Relaxed structures: La2Pd5Au5

One point defect at a time was put into La2Pd5Au5: La vacancy; Au vacancy (8-fold site). The perfect cell has 36 atoms. Its lattice was held, and the atoms relaxed.

A neutral La vacancy in La2Pd5Au5 (P-3m1), 36-atom cell, relaxed in PBE:
{"group": "P31m", "cell": {"a": 9.545, "c": 9.216}, "sites": [["Au", "3c", 0, 0.3138, 0.2583], ["Au", "3c", 0, 0.4991, 0.0088], ["Au", "3c", 0, 0.6679, 0.7477], ["Au", "6d", 0.1677, 0.8317, 0.0005], ["La", "1a", 0, 0, 0.6574], ["La", "2b", "1/3", "2/3", 0.2738], ["La", "2b", "1/3", "2/3", 0.7192], ["Pd", "3c", 0, 0.3364, 0.7493], ["Pd", "3c", 0, 0.4988, 0.4981], ["Pd", "3c", 0, 0.6688, 0.2557], ["Pd", "6d", 0.1697, 0.8285, 0.5037]]}

A neutral Au vacancy (8-fold site) in La2Pd5Au5 (P-3m1), 36-atom cell, relaxed in PBE:
{"group": "C2/m", "cell": {"a": 9.545, "b": 16.532, "c": 9.216, "beta": 90.0}, "sites": [["Au", "4e", 0.25, 0.25, 0], ["Au", "4g", 0, 0.3397, 0], ["Au", "4i", 0.1601, 0, 0.749], ["Au", "8j", 0.1673, 0.3362, 0.7458], ["Au", "8j", 0.2254, 0.0831, 0.0008], ["La", "4i", 0.0043, 0.5, 0.2791], ["La", "8j", 0.0005, 0.1681, 0.7232], ["Pd", "2c", 0, 0, 0.5], ["Pd", "4f", 0.25, 0.25, 0.5], ["Pd", "4h", 0, 0.3344, 0.5], ["Pd", "4i", 0.1624, 0, 0.2522], ["Pd", "8j", 0.1681, 0.3357, 0.2518], ["Pd", "8j", 0.2471, 0.0832, 0.5007]]}
